Monoclinic Ta2Nb3P5 from first principles

This crystal was built from Ta2Nb3N5 (C2/m; itself made from NbN by substitution) by replacing N by P.

Method
r2SCAN: meta-GGA DFT, gave the structure
PBEsol: plane-wave DFT, relaxed for itself

Computing times, on virtual CPUs of a shared Intel Xeon (Granite Rapids) server
Method | k-points | One run
r2SCAN | 9×9×9 | 2.4 min on 4 CPUs
PBEsol | 9×9×9 | 3 min on 2 CPUs
One run is the wall time to compute the 10-atom cell from scratch, at fixed geometry with those k-points, plus any analysis of its bands, orbitals and charges, which differs between methods.

A machine-learned potential finds that this structure, once disturbed, distorts and gains at least 191 meV per atom. The formation energy's elemental references include orthorhombic P. The density of states is a broadened average over interpolated bands, and can be 20% or more from the value at the Fermi level itself.

Structure
The crystal is monoclinic (C2/m). Its primitive cell in extended XYZ format, in Å:
10
Lattice="0 -3.5529 0 -5.9884 1.7764 -0.0674 -1.7196 1.7764 -7.6747" pbc="T T T"
P -2.697 0 -1.433
P -5.495 1.776 -3.272
P -2.213 -1.776 -4.47
P -5.011 0 -6.309
P 0 -1.776 0
Nb -3.854 0 -3.871
Nb -3.121 1.776 -6.727
Nb -4.587 -1.776 -1.015
Ta -6.715 1.776 -5.432
Ta -0.993 -1.776 -2.31

Properties
Formation energy (eV/atom): r2SCAN gives −0.640, PBEsol gives −0.638
Volume per atom (Å³): r2SCAN gives 16.29, PBEsol gives 15.90
Density of states at E_F (states/eV per atom): r2SCAN gives 0.61, PBEsol gives 0.62

It has no band gap in r2SCAN, and the states at the Fermi level are mainly Nb d and Ta d. The machine-learned potential MACE-MPA-0 has no result, as it relaxes the crystal to another structure.